Relaxed structures: MgB2

In MgB2, a fraction x of the Mg atoms was replaced by Ti. Every composition used one cell of 12 atoms with 4 of these sites, and the atoms and the lattice relaxed.

MgTiB4 (Pmmm), relaxed in LDA (VASP):
{"group": "Pmmm", "cell": {"a": 3.024, "b": 3.269, "c": 5.235}, "sites": [["B", "2r", 0, 0.5, 0.3294], ["B", "2t", 0.5, 0.5, 0.1638], ["Mg", "1d", 0.5, 0, 0.5], ["Ti", "1a", 0, 0, 0]]}
